Computed properties of Na2LiN3C3O3 (Cm)

Na2LiN3C3O3 was built from NaNCO (R3m) by replacing 33.3% of the Na by Li in an ordered pattern.

How was it computed?
We optimised the atoms and lattice with plane-wave PBE in VASP, keeping the symmetry. We then ran G0W0@PBE (VASP) on the result. For comparison we relaxed it with the machine-learned potential MACE-MPA-0+D3(BJ).

Computing times, on virtual CPUs of a shared server
Method | k-points | One run
PBE (VASP) | 5×5×5 | not given
SCAN (GPAW) | 5×5×5 | 7.2 min on 8 CPUs
HSE06@PBE (GPAW) | 3×3×3 | 2.9 min on 4 CPUs
G0W0@PBE (VASP) | 2×2×2 | not given
MACE-MPA-0+D3(BJ) | n/a | under 1 s on 1 CPU
One run is the wall time to compute the 12-atom cell from scratch, at fixed geometry with those k-points, plus any analysis of its bands, orbitals and charges, which differs between methods.

The G0W0@PBE gap is rough, as its k-mesh is coarse. The formation energy's elemental references include diamond-cubic C.

Where are the atoms?
The crystal is monoclinic (Cm). Its primitive cell in POSCAR format:
Na2LiN3C3O3
1.0
-1.7891 -1.033 -5.017
-0.0064 6.2055 0.0007
5.3709 -3.1082 0.0007
C N O Li Na
3 3 3 1 2
Direct
0.0049 0.3445 0.6779
0.0029 0.6692 0.3232
0.0029 0.9898 0.0025
0.2408 0.0542 0.0816
0.2428 0.439 0.7724
0.2408 0.7483 0.3875
0.7612 0.2499 0.5833
0.7594 0.5873 0.2557
0.7594 0.9224 0.9206
0.4197 0.8075 0.1408
0.4876 0.1618 0.8294
0.4876 0.496 0.4951

What does the calculation predict?
Band gap (eV): PBE gives 4.53, G0W0@PBE gives 7.63
Formation energy (eV/atom): PBE gives −0.999, MACE-MPA-0+D3(BJ) gives −1.117
Volume per atom (Å³): PBE gives 13.92, MACE-MPA-0+D3(BJ) gives 13.49
Harmonic-mean electron mass (m_e): PBE gives 0.666

In PBE the gap is indirect; the valence edge is mainly N p and O p. Local-orbital optB88-vdW in the program SIESTA has no result, as its relaxation didn't settle in 14 steps. r2SCAN in the program VASP has no result, as its relaxation didn't settle in 14 steps.

What is known of its stability?
At 0 K, PBE finds it unstable against strain.